Relaxed structures: TiMoSi6C8

Hydrostatic pressure was applied to TiMoSi6C8. The atoms and the lattice relaxed at each pressure.

TiMoSi6C8 (R3m), relaxed in r2SCAN (VASP):
{"group": "R3m", "cell": {"a": 3.109, "c": 63.003}, "sites": [["C", "3a", 0, 0, 0.0984], ["C", "3a", 0, 0, 0.2577], ["C", "3a", 0, 0, 0.3455], ["C", "3a", 0, 0, 0.4714], ["C", "3a", 0, 0, 0.5513], ["C", "3a", 0, 0, 0.7183], ["C", "3a", 0, 0, 0.8446], ["C", "3a", 0, 0, 0.9643], ["Mo", "3a", 0, 0, 0.9978], ["Si", "3a", 0, 0, 0.1282], ["Si", "3a", 0, 0, 0.288], ["Si", "3a", 0, 0, 0.3762], ["Si", "3a", 0, 0, 0.5015], ["Si", "3a", 0, 0, 0.5813], ["Si", "3a", 0, 0, 0.8747], ["Ti", "3a", 0, 0, 0.7518]]}

TiMoSi6C8 (R3m), relaxed in PBEsol (VASP):
{"group": "R3m", "cell": {"a": 3.104, "c": 62.934}, "sites": [["C", "3a", 0, 0, 0.0982], ["C", "3a", 0, 0, 0.2579], ["C", "3a", 0, 0, 0.3454], ["C", "3a", 0, 0, 0.4713], ["C", "3a", 0, 0, 0.5513], ["C", "3a", 0, 0, 0.7184], ["C", "3a", 0, 0, 0.8445], ["C", "3a", 0, 0, 0.9646], ["Mo", "3a", 0, 0, 0.9978], ["Si", "3a", 0, 0, 0.128], ["Si", "3a", 0, 0, 0.2881], ["Si", "3a", 0, 0, 0.3763], ["Si", "3a", 0, 0, 0.5014], ["Si", "3a", 0, 0, 0.5814], ["Si", "3a", 0, 0, 0.8747], ["Ti", "3a", 0, 0, 0.7517]]}

TiMoSi6C8 (R3m), at 5 GPa, relaxed in r2SCAN (VASP):
{"group": "R3m", "cell": {"a": 3.086, "c": 62.551}, "sites": [["C", "3a", 0, 0, 0.0358], ["C", "3a", 0, 0, 0.1554], ["C", "3a", 0, 0, 0.2816], ["C", "3a", 0, 0, 0.4488], ["C", "3a", 0, 0, 0.5286], ["C", "3a", 0, 0, 0.6544], ["C", "3a", 0, 0, 0.7423], ["C", "3a", 0, 0, 0.9016], ["Mo", "3a", 0, 0, 0.0022], ["Si", "3a", 0, 0, 0.1253], ["Si", "3a", 0, 0, 0.4187], ["Si", "3a", 0, 0, 0.4985], ["Si", "3a", 0, 0, 0.6237], ["Si", "3a", 0, 0, 0.7121], ["Si", "3a", 0, 0, 0.8718], ["Ti", "3a", 0, 0, 0.2482]]}

TiMoSi6C8 (R3m), at 5 GPa, relaxed in PBEsol (VASP):
{"group": "R3m", "cell": {"a": 3.08, "c": 62.474}, "sites": [["C", "3a", 0, 0, 0.0355], ["C", "3a", 0, 0, 0.1555], ["C", "3a", 0, 0, 0.2816], ["C", "3a", 0, 0, 0.4487], ["C", "3a", 0, 0, 0.5287], ["C", "3a", 0, 0, 0.6545], ["C", "3a", 0, 0, 0.7421], ["C", "3a", 0, 0, 0.9018], ["Mo", "3a", 0, 0, 0.0023], ["Si", "3a", 0, 0, 0.1253], ["Si", "3a", 0, 0, 0.4186], ["Si", "3a", 0, 0, 0.4986], ["Si", "3a", 0, 0, 0.6237], ["Si", "3a", 0, 0, 0.7119], ["Si", "3a", 0, 0, 0.8719], ["Ti", "3a", 0, 0, 0.2484]]}

TiMoSi6C8 (R3m), at 10 GPa, relaxed in r2SCAN (VASP):
{"group": "R3m", "cell": {"a": 3.065, "c": 62.136}, "sites": [["C", "3a", 0, 0, 0.0358], ["C", "3a", 0, 0, 0.1554], ["C", "3a", 0, 0, 0.2816], ["C", "3a", 0, 0, 0.4488], ["C", "3a", 0, 0, 0.5286], ["C", "3a", 0, 0, 0.6543], ["C", "3a", 0, 0, 0.7423], ["C", "3a", 0, 0, 0.9016], ["Mo", "3a", 0, 0, 0.0023], ["Si", "3a", 0, 0, 0.1253], ["Si", "3a", 0, 0, 0.4187], ["Si", "3a", 0, 0, 0.4985], ["Si", "3a", 0, 0, 0.6237], ["Si", "3a", 0, 0, 0.7121], ["Si", "3a", 0, 0, 0.8718], ["Ti", "3a", 0, 0, 0.2483]]}

TiMoSi6C8 (R3m), at 10 GPa, relaxed in PBEsol (VASP):
{"group": "R3m", "cell": {"a": 3.059, "c": 62.055}, "sites": [["C", "3a", 0, 0, 0.0355], ["C", "3a", 0, 0, 0.1555], ["C", "3a", 0, 0, 0.2816], ["C", "3a", 0, 0, 0.4487], ["C", "3a", 0, 0, 0.5287], ["C", "3a", 0, 0, 0.6543], ["C", "3a", 0, 0, 0.7422], ["C", "3a", 0, 0, 0.9018], ["Mo", "3a", 0, 0, 0.0023], ["Si", "3a", 0, 0, 0.1253], ["Si", "3a", 0, 0, 0.4186], ["Si", "3a", 0, 0, 0.4986], ["Si", "3a", 0, 0, 0.6236], ["Si", "3a", 0, 0, 0.7119], ["Si", "3a", 0, 0, 0.8719], ["Ti", "3a", 0, 0, 0.2484]]}

TiMoSi6C8 (R3m), at 15 GPa, relaxed in r2SCAN (VASP):
{"group": "R3m", "cell": {"a": 3.045, "c": 61.754}, "sites": [["C", "3a", 0, 0, 0.0985], ["C", "3a", 0, 0, 0.2577], ["C", "3a", 0, 0, 0.3458], ["C", "3a", 0, 0, 0.4714], ["C", "3a", 0, 0, 0.5512], ["C", "3a", 0, 0, 0.7184], ["C", "3a", 0, 0, 0.8446], ["C", "3a", 0, 0, 0.9641], ["Mo", "3a", 0, 0, 0.9977], ["Si", "3a", 0, 0, 0.1282], ["Si", "3a", 0, 0, 0.2879], ["Si", "3a", 0, 0, 0.3763], ["Si", "3a", 0, 0, 0.5015], ["Si", "3a", 0, 0, 0.5813], ["Si", "3a", 0, 0, 0.8747], ["Ti", "3a", 0, 0, 0.7517]]}

TiMoSi6C8 (R3m), at 15 GPa, relaxed in PBEsol (VASP):
{"group": "R3m", "cell": {"a": 3.039, "c": 61.669}, "sites": [["C", "3a", 0, 0, 0.0982], ["C", "3a", 0, 0, 0.2578], ["C", "3a", 0, 0, 0.3458], ["C", "3a", 0, 0, 0.4713], ["C", "3a", 0, 0, 0.5513], ["C", "3a", 0, 0, 0.7185], ["C", "3a", 0, 0, 0.8445], ["C", "3a", 0, 0, 0.9644], ["Mo", "3a", 0, 0, 0.9977], ["Si", "3a", 0, 0, 0.1281], ["Si", "3a", 0, 0, 0.2881], ["Si", "3a", 0, 0, 0.3764], ["Si", "3a", 0, 0, 0.5014], ["Si", "3a", 0, 0, 0.5814], ["Si", "3a", 0, 0, 0.8747], ["Ti", "3a", 0, 0, 0.7515]]}

TiMoSi6C8 (R3m), at 20 GPa, relaxed in r2SCAN (VASP):
{"group": "R3m", "cell": {"a": 3.027, "c": 61.4}, "sites": [["C", "3a", 0, 0, 0.0985], ["C", "3a", 0, 0, 0.2577], ["C", "3a", 0, 0, 0.3459], ["C", "3a", 0, 0, 0.4714], ["C", "3a", 0, 0, 0.5512], ["C", "3a", 0, 0, 0.7184], ["C", "3a", 0, 0, 0.8446], ["C", "3a", 0, 0, 0.9641], ["Mo", "3a", 0, 0, 0.9976], ["Si", "3a", 0, 0, 0.1283], ["Si", "3a", 0, 0, 0.2879], ["Si", "3a", 0, 0, 0.3764], ["Si", "3a", 0, 0, 0.5015], ["Si", "3a", 0, 0, 0.5813], ["Si", "3a", 0, 0, 0.8747], ["Ti", "3a", 0, 0, 0.7517]]}

TiMoSi6C8 (R3m), at 20 GPa, relaxed in PBEsol (VASP):
{"group": "R3m", "cell": {"a": 3.021, "c": 61.312}, "sites": [["C", "3a", 0, 0, 0.0356], ["C", "3a", 0, 0, 0.1555], ["C", "3a", 0, 0, 0.2815], ["C", "3a", 0, 0, 0.4487], ["C", "3a", 0, 0, 0.5287], ["C", "3a", 0, 0, 0.6542], ["C", "3a", 0, 0, 0.7422], ["C", "3a", 0, 0, 0.9018], ["Mo", "3a", 0, 0, 0.0024], ["Si", "3a", 0, 0, 0.1253], ["Si", "3a", 0, 0, 0.4186], ["Si", "3a", 0, 0, 0.4986], ["Si", "3a", 0, 0, 0.6236], ["Si", "3a", 0, 0, 0.712], ["Si", "3a", 0, 0, 0.8719], ["Ti", "3a", 0, 0, 0.2485]]}
